Tetragonal TaPtNi2 from first principles

TaPtNi2 was derived from TaRhNi2 (I4/mmm) by replacing Rh by Pt.

Method
The geometry is from r2SCAN (our DFT code, 500 eV cutoff) under symmetry constraints. Values from the hybrid HSE06 (our DFT code), PBEsol (our DFT code) and the machine-learned potential MACE-MPA-0 follow a separate relaxation.

Computing times, on virtual CPUs of a shared AMD EPYC server
Method | k-points | One run
r2SCAN (our DFT code) | 13×13×13 | 46 s on 1 CPU
r2SCAN (VASP) | 13×13×13 | not given
PBEsol (our DFT code) | 13×13×13 | 36 s on 1 CPU
rMS-RPBEl (VASP) | 13×13×13 | not given
r2SCAN (our DFT code, second run) | 13×13×13 | 29 s on 1 CPU
HSE06 (our DFT code) | 11×11×11 | 26 s on 8 CPUs
MACE-MPA-0 | n/a | under 1 s on 1 CPU
One run is the wall time to compute the 4-atom cell from scratch, at fixed geometry with those k-points, plus any analysis of its bands, orbitals and charges, which differs between methods.

The properties listed below are for a state with no moment on Ni. The Fermi velocity is from interpolated bands, which at times puts it 10 to 20% too low. HSE06 tends to make a metal's bands too wide and its moments too large, so a GGA is often nearer to measurement. The density of states is a broadened average over interpolated bands, and can be 20% or more from the value at the Fermi level itself.

Structure
The crystal is tetragonal, I4/mmm (No. 139), with a = 3.773 Å, c = 7.469 Å. Its sites are Ni 4d (0, 1/2, 1/4); Pt 2b (0, 0, 1/2); Ta 2a (0, 0, 0).

Properties
Property | r2SCAN | HSE06 | PBEsol | MACE-MPA-0
Formation energy (eV/atom) | −0.482 | −0.503 | −0.504 | −0.483
Volume per atom (Å³) | 13.29 | 13.22 | 13.15 | 13.71
Bulk modulus (GPa) | n/a | n/a | 259 | 238
Density of states at E_F (states/eV per atom) | 0.37 | 0.27 | 0.40 | n/a
Shear modulus (GPa) | n/a | n/a | 108 | 105
Debye temperature from elasticity (K) | n/a | n/a | 372 | 369
Highest phonon at Γ (cm⁻¹) | n/a | 225 | 231 | 191
Mean Fermi velocity (10⁵ m/s) | 4.7 | 6.4 | 4.3 | n/a

It has no band gap in r2SCAN, and the states at the Fermi level are mainly Ni d and Ta d. It has none in HSE06 either.

Stability
At 0 K, PBEsol finds no imaginary vibration at the zone centre.